Relaxed structures: Bi

The amount of Sn in Bi was varied, by putting it in place of one Bi atom in cells of 32, 16 and 8 atoms. In each cell the atoms and the lattice relaxed.

Sn substituting for Bi in Bi (R-3m), 3.12% Sn, relaxed in PBE (Quantum ESPRESSO):
{"group": "R3m", "cell": {"a": 18.251, "c": 12.231}, "sites": [["Bi", "3a", 0, 0, 0.2344], ["Bi", "9b", 0.0001, 0.5001, 0.7649], ["Bi", "9b", 0.081, 0.1621, 0.8978], ["Bi", "9b", 0.0834, 0.1668, 0.4333], ["Bi", "9b", 0.1655, 0.0827, 0.5682], ["Bi", "9b", 0.1668, 0.3337, 0.5678], ["Bi", "9b", 0.1671, 0.0836, 0.1006], ["Bi", "18c", 0.0002, 0.2493, 0.7673], ["Bi", "18c", 0.0009, 0.2509, 0.2339], ["Sn", "3a", 0, 0, 0.7609]]}

Sn substituting for Bi in Bi (R-3m), 6.25% Sn, relaxed in PBE (Quantum ESPRESSO):
{"group": "R3m", "cell": {"a": 9.105, "c": 24.317}, "sites": [["Bi", "3a", 0, 0, 0.3819], ["Bi", "3a", 0, 0, 0.6198], ["Bi", "3a", 0, 0, 0.8817], ["Bi", "9b", 0.1668, 0.3336, 0.9497], ["Bi", "9b", 0.1672, 0.3343, 0.4495], ["Bi", "9b", 0.1676, 0.3351, 0.2154], ["Bi", "9b", 0.1715, 0.3431, 0.7175], ["Sn", "3a", 0, 0, 0.1203]]}

Sn substituting for Bi in Bi (R-3m), 12.5% Sn, relaxed in PBE (Quantum ESPRESSO):
{"group": "R3m", "cell": {"a": 9.063, "c": 12.098}, "sites": [["Bi", "3a", 0, 0, 0.2387], ["Bi", "9b", 0.1682, 0.3363, 0.102], ["Bi", "9b", 0.1717, 0.3433, 0.5675], ["Sn", "3a", 0, 0, 0.7528]]}

Sn substituting for Bi in Bi (R-3m), 12.5% Sn, relaxed in LDA (GPAW):
{"group": "R3m", "cell": {"a": 8.879, "c": 11.371}, "sites": [["Bi", "3a", 0, 0, 0.2419], ["Bi", "9b", 0.1693, 0.3386, 0.0985], ["Bi", "9b", 0.1734, 0.3468, 0.5729], ["Sn", "3a", 0, 0, 0.744]]}

Sn substituting for Bi in Bi (R-3m), 12.5% Sn, relaxed in r2SCAN (VASP):
{"group": "R3m", "cell": {"a": 8.957, "c": 12.337}, "sites": [["Bi", "3a", 0, 0, 0.235], ["Bi", "9b", 0.1677, 0.3353, 0.1031], ["Bi", "9b", 0.1701, 0.3403, 0.565], ["Sn", "3a", 0, 0, 0.7608]]}
